Ag4CuIn5 (P3m1)

The starting structure is that of Ag (P6_3/mmc), with 1/2 of the Ag replaced by In and 1/10 of the Ag replaced by Cu in one ordered arrangement.

Method
Structure relaxed by r2SCAN in the program VASP. Relaxed separately: PBEsol (VASP) and the machine-learned potential PET-OMat-S.

Computing times, on virtual CPUs of a shared Intel Xeon server
Method | k-points | One run
r2SCAN (VASP) | 12×12×2 | not given
r2SCAN (GPAW) | 12×12×2 | 4.9 min on 8 CPUs
PBEsol (VASP) | 12×12×2 | not given
OFR2 (VASP) | 12×12×2 | not given
PET-OMat-S | n/a | under 1 s on 1 CPU
One run is the wall time to compute the 10-atom cell from scratch, at fixed geometry with those k-points, plus any analysis of its bands, orbitals and charges, which differs between methods.

A machine-learned potential finds that this structure, once disturbed, distorts and gains at least 22 meV per atom. The density of states is a broadened average over interpolated bands, and can be 20% or more from the value at the Fermi level itself.

Structure
The crystal is trigonal, P3m1 (No. 156), with a = 3.202 Å, c = 22.847 Å. Its sites are Cu 1b (1/3, 2/3, 0.1587); Ag 1a (0, 0, 0.2418), 1a (0, 0, 0.4440), 1a (0, 0, 0.6463), 1a (0, 0, 0.8489); In 1a (0, 0, 0.0718), 1b (1/3, 2/3, 0.3422), 1b (1/3, 2/3, 0.5451), 1b (1/3, 2/3, 0.7480), 1b (1/3, 2/3, 0.9532).

Properties
Property | r2SCAN | PBEsol | PET-OMat-S
Formation energy (eV/atom) | 0.071 | 0.066 | 0.054
Volume per atom (Å³) | 20.29 | 19.62 | 21.02
Density of states at E_F (states/eV per atom) | 0.33 | 0.34 | n/a

It has no band gap in r2SCAN.

Stability
At 0 K, PET-OMat-S finds a vibration that is very soft or unstable. In r2SCAN it is unstable against its elements.